Relaxed structures: RhNiAl2

The amount of Pt in RhNiAl2 was varied, by putting it in place of one Rh atom (next to 8 Al and 6 Ni) in cells of 48 and 24 atoms. In each cell the atoms and the lattice relaxed.

RhNiAl2 (P4/mmm), relaxed in r2SCAN (doubtful):
{"group": "P4/mmm", "cell": {"a": 4.054, "c": 9.214}, "sites": [["Al", "2e", 0, 0.5, 0.5], ["Al", "4i", 0, 0.5, 0.1664], ["Ni", "1a", 0, 0, 0], ["Ni", "2h", 0.5, 0.5, 0.3301], ["Rh", "1c", 0.5, 0.5, 0], ["Rh", "2g", 0, 0, 0.3346]]}

RhNiAl2 (P4/mmm), relaxed in PBEsol:
{"group": "P4/mmm", "cell": {"a": 4.048, "c": 9.203}, "sites": [["Al", "2e", 0, 0.5, 0.5], ["Al", "4i", 0, 0.5, 0.1664], ["Ni", "1a", 0, 0, 0], ["Ni", "2h", 0.5, 0.5, 0.3298], ["Rh", "1c", 0.5, 0.5, 0], ["Rh", "2g", 0, 0, 0.3348]]}

RhNiAl2 (P4/mmm), relaxed in HSE06:
{"group": "P4/mmm", "cell": {"a": 3.961, "c": 9.621}, "sites": [["Al", "2e", 0, 0.5, 0.5], ["Al", "4i", 0, 0.5, 0.1664], ["Ni", "1a", 0, 0, 0], ["Ni", "2h", 0.5, 0.5, 0.3263], ["Rh", "1c", 0.5, 0.5, 0], ["Rh", "2g", 0, 0, 0.3381]]}

Pt substituting for Rh (next to 8 Al and 6 Ni) in RhNiAl2 (P4/mmm), 8.33% Pt, relaxed in r2SCAN:
{"group": "I4/mmm", "cell": {"a": 8.132, "c": 18.381}, "sites": [["Al", "16n", 0, 0.2494, 0.2502], ["Al", "16n", 0, 0.2499, 0.4169], ["Al", "16n", 0, 0.2526, 0.0843], ["Ni", "4e", 0, 0, 0.1659], ["Ni", "4e", 0, 0, 0.3355], ["Ni", "8g", 0, 0.5, 0.1663], ["Ni", "8h", 0.25, 0.25, 0], ["Pt", "2a", 0, 0, 0], ["Rh", "2b", 0, 0, 0.5], ["Rh", "4c", 0, 0.5, 0], ["Rh", "16m", 0.2498, 0.2498, 0.1673]]}

Pt substituting for Rh (next to 8 Al and 6 Ni) in RhNiAl2 (P4/mmm), 8.33% Pt, relaxed in PBEsol:
{"group": "I4/mmm", "cell": {"a": 8.114, "c": 18.393}, "sites": [["Al", "16n", 0, 0.2493, 0.2498], ["Al", "16n", 0, 0.2499, 0.0831], ["Al", "16n", 0, 0.2527, 0.4156], ["Ni", "4e", 0, 0, 0.1642], ["Ni", "4e", 0, 0, 0.3346], ["Ni", "8g", 0, 0.5, 0.1661], ["Ni", "8h", 0.2499, 0.2499, 0.5], ["Pt", "2b", 0, 0, 0.5], ["Rh", "2a", 0, 0, 0], ["Rh", "4c", 0, 0.5, 0], ["Rh", "16m", 0.2498, 0.2498, 0.3325]]}

Pt substituting for Rh (next to 8 Al and 6 Ni) in RhNiAl2 (P4/mmm), 8.33% Pt, relaxed in r2SCAN+rVV10:
{"group": "I4/mmm", "cell": {"a": 8.116, "c": 18.33}, "sites": [["Al", "16n", 0, 0.2494, 0.2498], ["Al", "16n", 0, 0.2499, 0.0831], ["Al", "16n", 0, 0.2526, 0.4157], ["Ni", "4e", 0, 0, 0.1646], ["Ni", "4e", 0, 0, 0.3341], ["Ni", "8g", 0, 0.5, 0.1663], ["Ni", "8h", 0.2499, 0.2499, 0.5], ["Pt", "2b", 0, 0, 0.5], ["Rh", "2a", 0, 0, 0], ["Rh", "4c", 0, 0.5, 0], ["Rh", "16m", 0.2498, 0.2498, 0.3327]]}

Pt substituting for Rh (next to 8 Al and 6 Ni) in RhNiAl2 (P4/mmm), 8.33% Pt, relaxed in HSE06 (doubtful: it relaxed to a cell whose proportions differ from the given one's by over 8%):
{"group": "I4/mmm", "cell": {"a": 7.916, "c": 19.347}, "sites": [["Al", "16n", 0, 0.2498, 0.2497], ["Al", "16n", 0, 0.25, 0.0832], ["Al", "16n", 0, 0.2527, 0.4152], ["Ni", "4e", 0, 0, 0.1629], ["Ni", "4e", 0, 0, 0.3356], ["Ni", "8g", 0, 0.5, 0.1642], ["Ni", "8h", 0.249, 0.249, 0.5], ["Pt", "2b", 0, 0, 0.5], ["Rh", "2a", 0, 0, 0], ["Rh", "4c", 0, 0.5, 0], ["Rh", "16m", 0.2497, 0.2497, 0.3308]]}

Pt substituting for Rh (next to 8 Al and 6 Ni) in RhNiAl2 (P4/mmm), 16.7% Pt, relaxed in r2SCAN (doubtful):
{"group": "I4/mmm", "cell": {"a": 5.91, "c": 17.46}, "sites": [["Al", "8f", 0.25, 0.25, 0.25], ["Al", "16m", 0.2474, 0.2474, 0.4159], ["Ni", "4c", 0, 0.5, 0], ["Ni", "4e", 0, 0, 0.1678], ["Ni", "4e", 0, 0, 0.3323], ["Pt", "2a", 0, 0, 0], ["Rh", "2b", 0, 0, 0.5], ["Rh", "8g", 0, 0.5, 0.1657]]}

Pt substituting for Rh (next to 8 Al and 6 Ni) in RhNiAl2 (P4/mmm), 16.7% Pt, relaxed in PBEsol:
{"group": "I4/mmm", "cell": {"a": 5.896, "c": 17.478}, "sites": [["Al", "8f", 0.25, 0.25, 0.25], ["Al", "16m", 0.2474, 0.2474, 0.4158], ["Ni", "4c", 0, 0.5, 0], ["Ni", "4e", 0, 0, 0.1675], ["Ni", "4e", 0, 0, 0.3324], ["Pt", "2a", 0, 0, 0], ["Rh", "2b", 0, 0, 0.5], ["Rh", "8g", 0, 0.5, 0.1658]]}

Pt substituting for Rh (next to 8 Al and 6 Ni) in RhNiAl2 (P4/mmm), 16.7% Pt, relaxed in r2SCAN+rVV10:
{"group": "I4/mmm", "cell": {"a": 5.895, "c": 17.435}, "sites": [["Al", "8f", 0.25, 0.25, 0.25], ["Al", "16m", 0.2475, 0.2475, 0.4159], ["Ni", "4c", 0, 0.5, 0], ["Ni", "4e", 0, 0, 0.1677], ["Ni", "4e", 0, 0, 0.3324], ["Pt", "2a", 0, 0, 0], ["Rh", "2b", 0, 0, 0.5], ["Rh", "8g", 0, 0.5, 0.1657]]}

Pt substituting for Rh (next to 8 Al and 6 Ni) in RhNiAl2 (P4/mmm), 16.7% Pt, relaxed in HSE06:
{"group": "I4/mmm", "cell": {"a": 5.973, "c": 17.046}, "sites": [["Al", "8f", 0.25, 0.25, 0.25], ["Al", "16m", 0.2467, 0.2467, 0.4157], ["Ni", "4c", 0, 0.5, 0], ["Ni", "4e", 0, 0, 0.167], ["Ni", "4e", 0, 0, 0.3315], ["Pt", "2a", 0, 0, 0], ["Rh", "2b", 0, 0, 0.5], ["Rh", "8g", 0, 0.5, 0.1654]]}
